Computed properties of LiCuH (P4/mmm)

LiCuH was modelled from LiPdH (P4/mmm) by replacing Pd by Cu.

r2SCAN: meta-GGA DFT (our DFT code), gave the structure
HSE06: hybrid DFT (our DFT code), relaxed for itself

Computing times, on virtual CPUs of a shared Intel Xeon server
Method | k-points | One run
r2SCAN (our DFT code) | 12×12×9 | 26 s on 1 CPU
r2SCAN (VASP) | 12×12×9 | not given
r2SCAN+SOC (our DFT code) | 12×12×9 | 50 s on 1 CPU
HSE06 (our DFT code) | 10×10×7 | 45 s on 2 CPUs
RPA@r2SCAN (VASP) | n/a | not given
One run is the wall time to compute the 3-atom cell from scratch, at fixed geometry with those k-points, plus any analysis of its bands, orbitals and charges, which differs between methods. The RPA's time for a cell covers about twenty starts of its program, on the primitive cell and several k-meshes, which count as one run.

A machine-learned potential finds that this structure, once disturbed, distorts and gains at least 41 meV per atom. The plasma energy is the unscreened one, from the bands' slopes on the Fermi surface, which was sampled on a fine grid of its own, and not on the k-mesh. It is not the plasmon's energy, which is shifted by transitions between bands. Among metals that have been measured, Drude fits to optical data mostly come within 10% of such values for simple and noble metals. They are up to about 40% lower for transition metals and their compounds, and lower still for strongly correlated ones. The mean over directions is a root mean square. The product ρλ of resistivity and mean free path follows from the Fermi surface alone, which was sampled on a fine grid of its own, and not on the k-mesh. It assumes one mean free path λ for all electrons, and gives neither ρ nor λ by itself. The smaller it is, the less resistivity a thin film's or wire's surfaces add. As a guide to real films it is rough: among metals that have been measured, fits to resistivity against thickness match it for some, and are larger for most, at times tenfold. The mean over directions is a harmonic one. HSE06 tends to make a metal's bands too wide and its moments too large, so a GGA is often nearer to measurement.

The crystal is tetragonal (P4/mmm). Its primitive cell in JSON:
{"lattice_angstrom": [[2.5993, 0.0, 0.0], [0.0, 2.5993, 0.0], [0.0, 0.0, 4.1338]], "species": ["H", "Li", "Cu"], "fractional": [[0.0, 0.0, 0.5], [0.0, 0.0, 0.0], [0.5, 0.5, 0.5]]}

At 0 K, PBEsol in our DFT code finds no imaginary vibration at the zone centre, though BEEF-vdW in the program VASP finds it unstable, with imaginary vibration at the zone centre (down to 280i cm⁻¹). In r2SCAN it is unstable against its elements. The RPA's numerical error is about 5 meV per atom in a crystal with a clear gap and 15 in one without, or at times three times that, so it doesn't resolve smaller differences. In RPA@r2SCAN (VASP), at the r2SCAN geometry, this crystal's formation energy from the elements is 0.113 eV/atom.

Formation energy (eV/atom): r2SCAN gives 0.064, HSE06 gives 0.054
Volume per atom (Å³): r2SCAN gives 9.31, HSE06 gives 9.52
Drude plasma energy (mean over directions), in eV: r2SCAN gives 6.97
Resistivity times mean free path, ρλ (mean over directions), in 10⁻¹⁶ Ω m²: r2SCAN gives 9.2

It has no band gap in r2SCAN. It has none in HSE06 either.